Relaxed structures: Ag5PS4Cl2

In Ag5PS4Cl2, one S atom in 12 (4-fold site) was replaced by As, Br or Sb. All runs used one cell of 36 atoms, in which the atoms and the lattice relaxed.

As substituting for S (4-fold site) in Ag5PS4Cl2 (Amm2), 1 in 12, spin-polarized, relaxed in PBEsol:
36
Lattice="6.1298 7.4111 0 3.0256 -7.3775 -5.4997 -3.0256 7.3775 -5.4997" pbc="T T T"
S 4.626 7.369 -9.343
Cl 5.437 3.693 -9.122
Ag 0.765 -1.614 -8.892
Ag 0.776 1.633 -8.886
Ag 3.872 9.037 -7.724
Ag 3.977 -1.579 -7.607
Ag 3.658 1.545 -7.575
Ag 3.893 5.798 -7.604
Cl 2.401 -3.6 -7.383
Cl 2.364 3.746 -7.336
S 1.439 0.006 -7.154
S 1.512 7.426 -7.146
S 5.248 -1.771 -5.5
P 0.177 0.028 -5.5
P 6.362 0 -5.5
As 5.076 1.852 -5.5
Ag 0.514 3.648 -5.5
Ag 6.745 3.687 -5.5
S -0.936 5.666 -5.5
S 5.197 5.694 -5.5
P 0.241 7.372 -5.5
S -0.943 9.084 -5.5
S 5.103 9.129 -5.5
Ag 0.636 10.983 -5.5
S 1.512 7.426 -3.853
S 1.439 0.006 -3.845
Cl 2.364 3.746 -3.664
Cl 2.401 -3.6 -3.616
Ag 3.977 -1.579 -3.392
Ag 3.658 1.545 -3.425
Ag 3.893 5.798 -3.395
Ag 3.872 9.037 -3.276
Ag 0.765 -1.614 -2.107
Ag 0.776 1.633 -2.114
Cl 5.437 3.693 -1.877
S 4.626 7.369 -1.657

Br substituting for S (4-fold site) in Ag5PS4Cl2 (Amm2), 1 in 12, spin-polarized, relaxed in PBEsol:
36
Lattice="6.0326 7.3963 0 3.0849 -7.4551 -5.5416 -3.0849 7.4551 -5.5416" pbc="T T T"
S 4.556 7.312 -9.425
Cl 5.414 3.597 -9.209
Ag 0.787 -1.635 -8.922
Ag 0.756 1.578 -8.95
Ag 3.641 1.709 -7.919
Ag 3.873 5.76 -7.679
Ag 3.822 8.933 -7.696
Ag 3.89 -1.637 -7.635
Cl 2.377 -3.759 -7.465
Cl 2.244 3.826 -7.471
S 1.517 -0.002 -7.196
S 1.404 7.426 -7.209
S 5.203 -1.941 -5.542
P 6.352 -0.203 -5.542
P 0.25 0.035 -5.542
Br 4.783 2.168 -5.542
Ag 0.506 3.746 -5.542
Ag 6.791 3.953 -5.542
S -1.027 5.696 -5.542
S 5.098 5.73 -5.542
P 0.155 7.4 -5.542
S -1.051 9.102 -5.542
S 5.093 9.133 -5.542
Ag 0.538 10.994 -5.542
S 1.517 -0.002 -3.887
S 1.404 7.426 -3.874
Cl 2.377 -3.759 -3.618
Cl 2.244 3.826 -3.612
Ag 3.89 -1.637 -3.448
Ag 3.873 5.76 -3.404
Ag 3.822 8.933 -3.387
Ag 3.641 1.709 -3.164
Ag 0.787 -1.635 -2.161
Ag 0.756 1.578 -2.133
Cl 5.414 3.597 -1.875
S 4.556 7.312 -1.658

Sb substituting for S (4-fold site) in Ag5PS4Cl2 (Amm2), 1 in 12, spin-polarized, relaxed in PBEsol:
36
Lattice="6.3297 7.3656 0 3.2326 -7.4223 -5.36 -3.2326 7.4223 -5.36" pbc="T T T"
S 4.839 7.287 -9.063
Cl 5.698 3.59 -8.861
Ag 0.627 1.764 -8.767
Ag 0.824 -1.705 -8.733
Ag 1.228 5.732 -8.556
Ag 4.029 5.604 -7.465
Ag 3.884 8.932 -7.516
Cl 2.599 -3.455 -7.234
Cl 2.447 3.655 -7.162
S 1.271 0.072 -7.073
S 1.382 7.633 -7.043
Ag 3.5 1.059 -6.827
S 5.653 -1.899 -5.36
P 6.795 -0.157 -5.36
P 0.089 0.129 -5.36
Sb 5.507 1.955 -5.36
Ag 0.54 3.71 -5.36
Ag 7.165 4.034 -5.36
S -0.937 5.724 -5.36
S 5.331 5.737 -5.36
P 0.163 7.489 -5.36
S -1.074 9.168 -5.36
S 5.227 9.183 -5.36
Ag 0.654 10.958 -5.36
Ag 3.5 1.059 -3.893
S 1.382 7.633 -3.677
S 1.271 0.072 -3.647
Cl 2.447 3.655 -3.558
Cl 2.599 -3.455 -3.486
Ag 4.029 5.604 -3.255
Ag 3.884 8.932 -3.204
Ag 1.228 5.732 -2.164
Ag 0.824 -1.705 -1.987
Ag 0.627 1.764 -1.953
Cl 5.698 3.59 -1.859
S 4.839 7.287 -1.657
